Relaxed structures: Ge7Se6Te

In Ge7Se6Te, every Ge atom was replaced by Sn or Pb. Each began in the structure of Ge7Se6Te, and the atoms and the lattice relaxed within its symmetry.

Ge7Se6Te (C2/m), unstable to distortion according to a learned potential, relaxed in PBEsol (VASP):
{"group": "C2/m", "cell": {"a": 17.307, "b": 3.971, "c": 9.715, "beta": 112.0}, "sites": [["Ge", "2c", 0, 0, 0.5], ["Ge", "4i", 0.0758, 0.5, 0.2275], ["Ge", "4i", 0.1464, 0, 0.9256], ["Ge", "4i", 0.2142, 0.5, 0.6448], ["Se", "4i", 0.0723, 0.5, 0.7137], ["Se", "4i", 0.145, 0, 0.437], ["Se", "4i", 0.2114, 0.5, 0.1425], ["Te", "2a", 0, 0, 0]]}

Sn7Se6Te (C2/m), relaxed in LDA (CP2K):
{"group": "C2/m", "cell": {"a": 18.348, "b": 4.21, "c": 10.29, "beta": 111.96}, "sites": [["Se", "4i", 0.0723, 0.5, 0.7135], ["Se", "4i", 0.1455, 0, 0.4379], ["Se", "4i", 0.2104, 0.5, 0.1416], ["Sn", "2c", 0, 0, 0.5], ["Sn", "4i", 0.0755, 0.5, 0.2286], ["Sn", "4i", 0.1464, 0, 0.9252], ["Sn", "4i", 0.2153, 0.5, 0.6461], ["Te", "2a", 0, 0, 0]]}

Pb7Se6Te (C2/m), relaxed in LDA (CP2K):
{"group": "C2/m", "cell": {"a": 18.663, "b": 4.283, "c": 10.479, "beta": 112.0}, "sites": [["Pb", "2c", 0, 0, 0.5], ["Pb", "4i", 0.0753, 0.5, 0.2288], ["Pb", "4i", 0.1463, 0, 0.9246], ["Pb", "4i", 0.2157, 0.5, 0.6469], ["Se", "4i", 0.072, 0.5, 0.7131], ["Se", "4i", 0.1455, 0, 0.4379], ["Se", "4i", 0.2106, 0.5, 0.1412], ["Te", "2a", 0, 0, 0]]}

Sn7Se6Te (C2/m), held on the lattice of Ge7Se6Te, relaxed in PBEsol (VASP):
{"group": "C2/m", "cell": {"a": 17.308, "b": 3.973, "c": 9.71, "beta": 111.99}, "sites": [["Se", "4i", 0.0737, 0.5, 0.7125], ["Se", "4i", 0.1468, 0, 0.4429], ["Se", "4i", 0.2066, 0.5, 0.1393], ["Sn", "2c", 0, 0, 0.5], ["Sn", "4i", 0.0736, 0.5, 0.2328], ["Sn", "4i", 0.1477, 0, 0.9231], ["Sn", "4i", 0.219, 0.5, 0.6507], ["Te", "2a", 0, 0, 0]]}

Sn7Se6Te (C2/m), held on the lattice of Ge7Se6Te, relaxed in LDA (CP2K):
{"group": "C2/m", "cell": {"a": 17.185, "b": 3.945, "c": 9.642, "beta": 112.0}, "sites": [["Se", "4i", 0.0732, 0.5, 0.7129], ["Se", "4i", 0.1464, 0, 0.4414], ["Se", "4i", 0.208, 0.5, 0.1402], ["Sn", "2c", 0, 0, 0.5], ["Sn", "4i", 0.0741, 0.5, 0.2314], ["Sn", "4i", 0.1472, 0, 0.9239], ["Sn", "4i", 0.218, 0.5, 0.6493], ["Te", "2a", 0, 0, 0]]}
